Relaxed structures: ScSe

In ScSe, every Se atom was replaced by N, S or Sb. Each began in the structure of ScSe, and the atoms and the lattice relaxed within its symmetry.

ScSe (Fm-3m), relaxed in PBE (VASP):
{"group": "Fm-3m", "cell": {"a": 5.482}, "sites": [["Sc", "4a", 0, 0, 0], ["Se", "4b", 0, 0, 0.5]]}

ScN (Fm-3m), relaxed in PBE (VASP):
{"group": "Fm-3m", "cell": {"a": 4.518}, "sites": [["N", "4b", 0, 0, 0.5], ["Sc", "4a", 0, 0, 0]]}

ScS (Fm-3m), relaxed in PBE (VASP):
{"group": "Fm-3m", "cell": {"a": 5.222}, "sites": [["S", "4b", 0, 0, 0.5], ["Sc", "4a", 0, 0, 0]]}

ScSb (Fm-3m), relaxed in PBE (VASP):
{"group": "Fm-3m", "cell": {"a": 5.891}, "sites": [["Sb", "4b", 0, 0, 0.5], ["Sc", "4a", 0, 0, 0]]}

ScSb (Fm-3m), held on the lattice of ScSe, relaxed in PBE (VASP):
{"group": "Fm-3m", "cell": {"a": 5.482}, "sites": [["Sb", "4b", 0, 0, 0.5], ["Sc", "4a", 0, 0, 0]]}

ScSb (Fm-3m), held on the lattice of ScSe, relaxed in PBEsol (GPAW):
{"group": "Fm-3m", "cell": {"a": 5.395}, "sites": [["Sb", "4b", 0, 0, 0.5], ["Sc", "4a", 0, 0, 0]]}

ScSb (Fm-3m), held on the lattice of ScSe, relaxed in LDA (CP2K):
{"group": "Fm-3m", "cell": {"a": 5.343}, "sites": [["Sb", "4b", 0, 0, 0.5], ["Sc", "4a", 0, 0, 0]]}
